Computed properties of ZrGeHf4N8 (C2/m)

This crystal was modelled from GeSi2N4 (Imma; itself made from Si3N4 by substitution) by replacing 50% of the Ge by Zr in an ordered pattern, then replacing Si by Hf.

We optimised the atoms and lattice with plane-wave PBEsol in our DFT code, keeping the symmetry. We then ran the hybrid HSE06@PBE (GPAW) on the result. For comparison we relaxed it with the machine-learned potential MACE-MPA-0.

Computing times, on virtual CPUs of a shared Intel Xeon (Granite Rapids) server
Method | k-points | One run
PBEsol (our DFT code) | 6×6×6 | 3.6 min on 1 CPU
r2SCAN (our DFT code) | 6×6×6 | 3.9 min on 1 CPU
HSE06@PBE (GPAW) | 3×3×3 | not given
MACE-MPA-0 | n/a | under 1 s on 1 CPU
One run is the wall time to compute the 14-atom cell from scratch, at fixed geometry with those k-points, plus any analysis of its bands, orbitals and charges, which differs between methods.

A machine-learned potential finds that this structure, once disturbed, distorts and gains at least 41 meV per atom. The HSE06@PBE k-mesh misses a band edge, which was reached by a step of 0.14 eV along the PBEsol bands.

Monoclinic, C2/m (No. 12), with a = 10.714 Å, b = 6.374 Å, c = 6.243 Å, β = 123.6°
N 4i (0.2562, 0, 0.241), 8j (0.4934, 0.230, 0.234), 4i (0.7348, 0, 0.223)
Hf 4e (1/4, 1/4, 0), 4i (0.1246, 0, 0.375)
Zr 2d (0, 1/2, 1/2)
Ge 2b (0, 1/2, 0)

Zr has 6 N at 2.18 to 2.19 Å; Ge has 6 N at 2.09 to 2.10 Å.

Property | Method and value
Band gap (eV) | PBEsol gives 0.56, HSE06@PBE gives 1.71
Formation energy (eV/atom) | PBEsol gives −1.306, MACE-MPA-0 gives −1.276
Volume per atom (Å³) | PBEsol gives 12.68, MACE-MPA-0 gives 12.74
Bulk modulus (GPa) | MACE-MPA-0 gives 189
Harmonic-mean electron mass (m_e) | PBEsol gives 0.257

In PBEsol the gap is indirect; the valence edge is mainly N p.

At 0 K, MACE-MPA-0 finds a vibration that is very soft or unstable.